Relaxed structures: MgCoO2

The amount of Bi in MgCoO2 was varied, by putting it in place of one Co atom in cells of 28 and 16 atoms. In each cell the atoms and the lattice relaxed.

Bi substituting for Co in MgCoO2 (R-3m), 14.3% Bi, spin-polarized, relaxed in PBEsol (VASP):
{"group": "R-3", "cell": {"a": 7.914, "c": 15.166}, "sites": [["Bi", "3a", 0, 0, 0], ["Co", "18f", 0.0244, 0.8034, 0.6676], ["Mg", "3b", 0, 0, 0.5], ["Mg", "18f", 0.0543, 0.8124, 0.1687], ["O", "6c", 0, 0, 0.245], ["O", "18f", 0.0386, 0.8066, 0.4188], ["O", "18f", 0.0506, 0.7985, 0.9079]]}

Bi substituting for Co in MgCoO2 (R-3m), 25% Bi, spin-polarized, relaxed in PBEsol (VASP):
{"group": "R3m", "cell": {"a": 6.022, "c": 15.591}, "sites": [["Bi", "3a", 0, 0, 0.0015], ["Co", "9b", 0.0004, 0.5002, 0.0015], ["Mg", "3a", 0, 0, 0.5016], ["Mg", "9b", 0.0001, 0.5, 0.5014], ["O", "3a", 0, 0, 0.252], ["O", "3a", 0, 0, 0.7509], ["O", "9b", 0.0104, 0.5052, 0.2409], ["O", "9b", 0.1719, 0.3439, 0.0954]]}
